Relaxed structures: BaCa2ZnSe4

One point defect at a time was put into BaCa2ZnSe4: Zn vacancy; Ca-on-Zn antisite; Se vacancy (next to 4 Ca). The perfect cell has 32 atoms. Its lattice was held, and the atoms relaxed.

BaCa2ZnSe4 (Cmcm), relaxed in r2SCAN+rVV10:
{"group": "Cmcm", "cell": {"a": 4.196, "b": 14.194, "c": 14.484}, "sites": [["Ba", "4c", 0, 0.1138, 0.75], ["Ca", "8f", 0, 0.3705, 0.5529], ["Se", "4a", 0, 0, 0], ["Se", "4c", 0, 0.4362, 0.75], ["Se", "8f", 0, 0.2651, 0.1184], ["Zn", "4c", 0, 0.1607, 0.25]]}

A neutral Zn vacancy in BaCa2ZnSe4 (Cmcm), 32-atom cell, relaxed in r2SCAN:
31
Lattice="-2.1072 7.136 0 8.4289 0 0 -4.2144 0 -14.5823" pbc="T T T"
Ca -4.168 5.26 -13.709
Ca -0.044 5.265 -13.705
Se -2.093 3.317 -12.849
Se 2.098 3.369 -12.845
Ba -0.025 1.596 -10.937
Ba 4.243 1.682 -10.937
Zn 2.099 4.96 -10.937
Se -4.265 6.24 -10.937
Se 0.061 6.276 -10.937
Se -2.093 3.317 -9.025
Se 2.098 3.369 -9.028
Ca -0.044 5.265 -8.168
Ca 4.261 5.26 -8.165
Se -2.102 7.101 -7.189
Se 2.102 7.059 -7.161
Ca -2.112 1.851 -6.538
Ca 2.113 1.863 -6.54
Se -0.009 3.784 -5.565
Se 4.221 3.783 -5.564
Ba 2.105 5.527 -3.671
Se 2.105 0.93 -3.648
Se 6.319 0.93 -3.644
Zn -0.003 2.306 -3.648
Zn 4.212 2.306 -3.643
Ba -2.11 5.527 -3.62
Se 0.006 3.783 -1.727
Se 4.205 3.784 -1.726
Ca 2.102 1.851 -0.754
Ca 6.328 1.863 -0.751
Se -2.112 7.059 -0.13
Se 2.112 7.101 -0.102

A neutral Zn vacancy in BaCa2ZnSe4 (Cmcm), 32-atom cell, relaxed in PBEsol:
31
Lattice="-2.0832 7.0435 0 8.3327 0 0 -4.1664 0 -14.3968" pbc="T T T"
Ca -4.122 5.196 -13.531
Ca -0.042 5.2 -13.528
Se -2.071 3.282 -12.666
Se 2.075 3.317 -12.683
Ba -0.023 1.603 -10.798
Ba 4.192 1.658 -10.798
Zn 2.077 4.92 -10.798
Se -4.19 6.179 -10.798
Se 0.033 6.211 -10.798
Se -2.071 3.282 -8.929
Se 2.075 3.317 -8.912
Ca -0.042 5.2 -8.067
Ca 4.211 5.196 -8.064
Se -2.078 6.99 -7.041
Se 2.079 6.956 -7.045
Ca -2.089 1.834 -6.454
Ca 2.09 1.839 -6.44
Se -0.007 3.749 -5.498
Se 4.171 3.749 -5.494
Se 2.08 0.888 -3.594
Se 6.247 0.888 -3.604
Zn -0.003 2.256 -3.603
Zn 4.163 2.256 -3.595
Ba -2.086 5.449 -3.582
Ba 2.08 5.449 -3.616
Se 0.004 3.749 -1.704
Se 4.159 3.749 -1.701
Ca 6.257 1.839 -0.759
Ca 2.077 1.834 -0.745
Se -2.088 6.956 -0.154
Se 2.089 6.99 -0.158

A neutral Zn vacancy in BaCa2ZnSe4 (Cmcm), 32-atom cell, relaxed in r2SCAN+rVV10:
31
Lattice="-2.0979 7.0972 0 8.3914 0 0 -4.1957 0 -14.4844" pbc="T T T"
Ca -4.151 5.231 -13.618
Ca -0.042 5.235 -13.614
Se 2.089 3.34 -12.762
Se -2.084 3.303 -12.744
Ba -0.021 1.576 -10.863
Ba 4.219 1.654 -10.863
Zn 2.09 4.927 -10.863
Se -4.235 6.199 -10.863
Se 0.048 6.231 -10.863
Se -2.084 3.303 -8.983
Se 2.089 3.34 -8.964
Ca -0.042 5.235 -8.112
Ca 4.24 5.231 -8.109
Se 2.094 7.023 -7.119
Se -2.093 7.06 -7.128
Ca -2.103 1.846 -6.497
Ca 2.104 1.855 -6.491
Se -0.009 3.774 -5.533
Se 4.202 3.773 -5.53
Se 2.096 0.923 -3.619
Se 6.291 0.923 -3.623
Zn -0.003 2.294 -3.624
Zn 4.193 2.294 -3.618
Ba -2.1 5.505 -3.601
Ba 2.095 5.505 -3.642
Se 0.007 3.773 -1.712
Se 4.187 3.774 -1.71
Ca 6.3 1.855 -0.752
Ca 2.093 1.846 -0.745
Se -2.102 7.023 -0.123
Se 2.102 7.06 -0.114

A neutral Ca-on-Zn antisite in BaCa2ZnSe4 (Cmcm), 32-atom cell, relaxed in r2SCAN:
32
Lattice="-2.1072 7.136 0 8.4289 0 0 -4.2144 0 -14.5823" pbc="T T T"
Se 0.01 0.024 -14.359
Ca -4.257 5.286 -13.864
Ca 0.039 5.275 -13.88
Se -2.105 3.3 -12.962
Se 2.096 3.391 -12.862
Ba -0.004 1.683 -10.937
Ba 4.217 1.798 -10.937
Zn 2.1 4.885 -10.937
Ca -2.096 5.061 -10.937
Se -4.428 6.401 -10.937
Se 0.22 6.416 -10.937
Se 2.096 3.391 -9.011
Se -2.105 3.3 -8.911
Ca 0.039 5.275 -7.994
Ca 4.172 5.286 -8.009
Se 0.01 0.024 -7.514
Se 2.1 7.032 -7.03
Ca -2.094 1.789 -6.495
Ca 2.099 1.823 -6.532
Se 4.243 3.739 -5.564
Se -0.025 3.719 -5.544
Ba 2.108 5.468 -3.782
Se 2.105 0.872 -3.672
Zn 4.214 2.247 -3.669
Se 6.32 0.872 -3.619
Zn -0.001 2.247 -3.622
Ba -2.106 5.468 -3.509
Se 0.028 3.739 -1.728
Se 4.19 3.719 -1.747
Ca 2.12 1.789 -0.797
Ca 6.313 1.823 -0.759
Se -2.115 7.032 -0.261

A neutral Ca-on-Zn antisite in BaCa2ZnSe4 (Cmcm), 32-atom cell, relaxed in PBEsol:
32
Lattice="-2.0832 7.0435 0 8.3327 0 0 -4.1664 0 -14.3968" pbc="T T T"
Se 0.01 0.053 -14.094
Ca -4.212 5.221 -13.668
Ca 0.04 5.21 -13.686
Se -2.081 3.26 -12.796
Se 2.069 3.333 -12.705
Ba -0.008 1.674 -10.798
Ba 4.17 1.815 -10.798
Zn 2.074 4.828 -10.798
Ca -2.07 5.032 -10.798
Se -4.388 6.355 -10.798
Se 0.23 6.373 -10.798
Se 2.069 3.333 -8.89
Se -2.081 3.26 -8.799
Ca 0.04 5.21 -7.909
Ca 4.121 5.221 -7.927
Se 0.01 0.053 -7.501
Se 2.075 6.921 -6.895
Ca -2.068 1.759 -6.407
Ca 2.074 1.798 -6.44
Se -0.033 3.674 -5.477
Se 4.205 3.697 -5.501
Ba 2.085 5.372 -3.753
Se 2.081 0.82 -3.629
Se 6.247 0.82 -3.569
Zn -0.001 2.191 -3.57
Zn 4.165 2.191 -3.629
Ba -2.082 5.372 -3.445
Se 0.039 3.697 -1.697
Se 4.133 3.674 -1.722
Ca 2.099 1.759 -0.791
Ca 6.24 1.798 -0.759
Se -2.091 6.921 -0.303

A neutral Ca-on-Zn antisite in BaCa2ZnSe4 (Cmcm), 32-atom cell, relaxed in r2SCAN+rVV10:
32
Lattice="-2.0979 7.0972 0 8.3914 0 0 -4.1957 0 -14.4844" pbc="T T T"
Se 0.009 0.023 -14.265
Ca 0.04 5.247 -13.78
Ca -4.24 5.256 -13.764
Se -2.093 3.277 -12.877
Se 2.084 3.362 -12.78
Ba -0.006 1.668 -10.863
Ba 4.2 1.792 -10.863
Zn 2.088 4.854 -10.863
Ca -2.086 5.038 -10.863
Se -4.411 6.37 -10.863
Se 0.221 6.389 -10.863
Se 2.084 3.362 -8.947
Se -2.093 3.277 -8.849
Ca 4.151 5.256 -7.962
Ca 0.04 5.247 -7.947
Se 0.009 0.023 -7.461
Se 2.091 6.998 -6.989
Ca 2.09 1.817 -6.485
Ca -2.085 1.779 -6.445
Se -0.023 3.706 -5.51
Se 4.223 3.726 -5.529
Ba 2.099 5.439 -3.739
Se 2.096 0.859 -3.649
Se 6.292 0.859 -3.593
Zn -0.001 2.231 -3.597
Zn 4.195 2.231 -3.645
Ba -2.097 5.439 -3.503
Se 0.027 3.726 -1.713
Se 4.172 3.706 -1.733
Ca 2.111 1.779 -0.797
Ca 6.286 1.817 -0.757
Se -2.105 6.998 -0.253

A neutral Se vacancy (next to 4 Ca) in BaCa2ZnSe4 (Cmcm), 32-atom cell, spin-polarized, relaxed in r2SCAN:
{"group": "P-1", "cell": {"a": 7.441, "b": 8.429, "c": 15.179, "alpha": 73.88, "beta": 85.49, "gamma": 73.55}, "sites": [["Ba", "2i", 0.2227, 0.078, 0.7328], ["Ba", "2i", 0.2242, 0.5667, 0.7521], ["Ca", "2i", 0.2589, 0.4626, 0.4464], ["Ca", "2i", 0.2599, 0.9619, 0.4456], ["Ca", "2i", 0.2713, 0.1623, 0.056], ["Ca", "2i", 0.2716, 0.6446, 0.0567], ["Se", "1c", 0, 0.5, 0], ["Se", "2i", 0.0086, 0.2428, 0.5091], ["Se", "2i", 0.1319, 0.5934, 0.2468], ["Se", "2i", 0.1321, 0.094, 0.2475], ["Se", "2i", 0.4611, 0.6985, 0.8795], ["Se", "2i", 0.4697, 0.1889, 0.8821], ["Se", "2i", 0.4717, 0.8189, 0.6177], ["Se", "2i", 0.4731, 0.3261, 0.6187], ["Zn", "2i", 0.3164, 0.7965, 0.2494], ["Zn", "2i", 0.3177, 0.295, 0.2514]]}

A neutral Se vacancy (next to 4 Ca) in BaCa2ZnSe4 (Cmcm), 32-atom cell, spin-polarized, relaxed in PBEsol:
{"group": "P-1", "cell": {"a": 7.345, "b": 8.333, "c": 14.988, "alpha": 73.86, "beta": 85.48, "gamma": 73.52}, "sites": [["Ba", "2i", 0.2248, 0.0776, 0.7328], ["Ba", "2i", 0.2271, 0.5659, 0.7523], ["Ca", "2i", 0.2583, 0.463, 0.4456], ["Ca", "2i", 0.2597, 0.9625, 0.4447], ["Ca", "2i", 0.2712, 0.1618, 0.0568], ["Ca", "2i", 0.2724, 0.6435, 0.0578], ["Se", "1c", 0, 0.5, 0], ["Se", "2i", 0.011, 0.2408, 0.5115], ["Se", "2i", 0.127, 0.5942, 0.2468], ["Se", "2i", 0.1272, 0.0956, 0.2474], ["Se", "2i", 0.4588, 0.7, 0.8794], ["Se", "2i", 0.4672, 0.1891, 0.8818], ["Se", "2i", 0.47, 0.8189, 0.6175], ["Se", "2i", 0.4719, 0.3271, 0.6184], ["Zn", "2i", 0.3139, 0.797, 0.2495], ["Zn", "2i", 0.3159, 0.2954, 0.2515]]}

A neutral Se vacancy (next to 4 Ca) in BaCa2ZnSe4 (Cmcm), 32-atom cell, spin-polarized, relaxed in r2SCAN+rVV10:
{"group": "P-1", "cell": {"a": 7.401, "b": 8.391, "c": 15.08, "alpha": 73.85, "beta": 85.48, "gamma": 73.53}, "sites": [["Ba", "2i", 0.2232, 0.8113, 0.2661], ["Ba", "2i", 0.2239, 0.3186, 0.2491], ["Ca", "2i", 0.2589, 0.9088, 0.5538], ["Ca", "2i", 0.2601, 0.4075, 0.5545], ["Ca", "2i", 0.2701, 0.2175, 0.9441], ["Ca", "2i", 0.2712, 0.7022, 0.9435], ["Se", "1c", 0, 0.5, 0], ["Se", "2i", 0.0075, 0.7515, 0.4921], ["Se", "2i", 0.1307, 0.3416, 0.7523], ["Se", "2i", 0.1308, 0.8406, 0.753], ["Se", "2i", 0.4607, 0.5783, 0.1204], ["Se", "2i", 0.4682, 0.0712, 0.1181], ["Se", "2i", 0.471, 0.437, 0.3826], ["Se", "2i", 0.4723, 0.9447, 0.3818], ["Zn", "2i", 0.3165, 0.0459, 0.7504], ["Zn", "2i", 0.3176, 0.5463, 0.7486]]}
